Crystal record: LaLuSc2O6 (P3m1)

The starting structure is that of La2O3 (P-3m1), with 1/2 of the La replaced by Sc and 1/4 of the La replaced by Lu in one ordered arrangement.

How was it computed?
VASP relaxed the cell in PBEsol, with PBE PAW potentials (O, Sc_sv, La, Lu), a 520 eV cutoff, Gaussian smearing of 0.02 eV, at least 30 steps in each loop of a response to a field. That geometry also served for the hybrid HSE06 (VASP).

Computing times, on virtual CPUs of a shared Intel Xeon server
Method | k-points | One run
PBEsol (VASP) | 9×9×3 | 4.2 min on 1 CPU
mBJ (VASP) | 9×9×3 | 9.4 min on 1 CPU
HSE06 (VASP) | 5×5×1 | 5 min on 12 CPUs
One run is the wall time to compute the 10-atom cell from scratch, at fixed geometry with those k-points, plus any analysis of its bands, orbitals and charges, which differs between methods.

A machine-learned potential finds that this structure, once disturbed, distorts and gains at least 70 meV per atom.

Where are the atoms?
data_LaLuSc2O6
_symmetry_space_group_name_H-M 'P3m1'
_symmetry_Int_Tables_number 156
_cell_length_a 3.578
_cell_length_b 3.578
_cell_length_c 11.388
_cell_angle_alpha 90
_cell_angle_beta 90
_cell_angle_gamma 120
loop_
_atom_site_label
_atom_site_fract_x
_atom_site_fract_y
_atom_site_fract_z
O1 0.6667 0.3333 0.1779
O2 0.3333 0.6667 0.3248
O3 0 0 0.0085
O4 0.6667 0.3333 0.696
O5 0.3333 0.6667 0.8483
O6 0 0 0.4894
Sc1 0.6667 0.3333 0.3545
Sc2 0.6667 0.3333 0.876
La1 0.3333 0.6667 0.6111
Lu1 0.3333 0.6667 0.1136

What does the calculation predict?
Band gap (eV): PBEsol gives 3.44, HSE06 gives 5.18
Formation energy (eV/atom): PBEsol gives −3.473
Volume per atom (Å³): PBEsol gives 12.62
Harmonic-mean electron mass (m_e): PBEsol gives 1.123

In PBEsol the gap is indirect; the valence edge is mainly O p; the conduction edge is mainly Sc d. mBJ in the program VASP disagrees on the harmonic-mean electron mass, giving 1.614 m_e.

What is known of its stability?
At 0 K, the machine-learned potential MACE-MPA-0 finds it unstable against strain.